Relaxed structures: Mg4Ta2O9

In Mg4Ta2O9, every O atom was replaced by S or Se. Each began in the structure of Mg4Ta2O9, and the atoms and the lattice relaxed within its symmetry.

Mg4Ta2O9 (P-3c1), relaxed in TPSS (VASP):
{"group": "P-3c1", "cell": {"a": 5.188, "c": 14.091}, "sites": [["Mg", "4d", "1/3", "2/3", 0.0164], ["Mg", "4d", "1/3", "2/3", 0.309], ["O", "6f", 0, 0.2888, 0.25], ["O", "12g", 0.0289, 0.3478, 0.9155], ["Ta", "4c", 0, 0, 0.1425]]}

Mg4Ta2S9 (P-3c1), relaxed in TPSS (VASP):
{"group": "P-3c1", "cell": {"a": 6.342, "c": 17.375}, "sites": [["Mg", "4d", "1/3", "2/3", 0.0137], ["Mg", "4d", "1/3", "2/3", 0.3174], ["S", "6f", 0, 0.2993, 0.25], ["S", "12g", 0.0213, 0.3378, 0.915], ["Ta", "4c", 0, 0, 0.1507]]}
